Tetragonal Co2Au from first principles

This crystal was derived from Mn2Au (I4/mmm) by replacing Mn by Co.

PBE: plane-wave DFT (our DFT code), gave the structure
SevenNet-0: machine-learned potential, relaxed for itself

Computing times, on virtual CPUs of a shared Intel Xeon (Granite Rapids) server
Method | k-points | One run
PBE (our DFT code) | 13×13×13 | 2.9 min on 1 CPU
SevenNet-0 | n/a | under 1 s on 1 CPU
One run is the wall time to compute the 3-atom cell from scratch, at fixed geometry with those k-points, plus any analysis of its bands, orbitals and charges, which differs between methods.

The Fermi velocity is from interpolated bands, which at times puts it 10 to 20% too low. The density of states is a broadened average over interpolated bands, and can be 20% or more from the value at the Fermi level itself. The spins were started parallel, and another order may lie lower.

The crystal is tetragonal, I4/mmm (No. 139), with a = 2.738 Å, c = 10.749 Å. Its sites are Co 4e (0, 0, 0.3152); Au 2a (0, 0, 0).

Formation energy (eV/atom): PBE gives 0.160, SevenNet-0 gives 0.232
Spin moment per atom (μB): PBE gives 1.15
Volume per atom (Å³): PBE gives 13.43, SevenNet-0 gives 13.52
Bulk modulus (GPa): PBE gives 167, SevenNet-0 gives 121
Density of states at E_F (states/eV per atom): PBE gives 0.87
Shear modulus (GPa): PBE gives 59, SevenNet-0 gives 46
Debye temperature from elasticity (K): PBE gives 299, SevenNet-0 gives 263
Highest phonon at Γ (cm⁻¹): PBE gives 247, SevenNet-0 gives 249
Mean Fermi velocity (10⁵ m/s): PBE gives 3.5

It has no band gap in PBE, and the states at the Fermi level are mainly Co d. r2SCAN in our DFT code has no result, as it relaxes the crystal to another structure. r2SCAN in the program VASP has no result, as it relaxes the crystal to another structure.

At 0 K, PBE finds no imaginary vibration at the zone centre, though SevenNet-0 finds it unstable, with imaginary vibration in a supercell of 48 atoms (down to 27i cm⁻¹). In PBE it is unstable against its elements.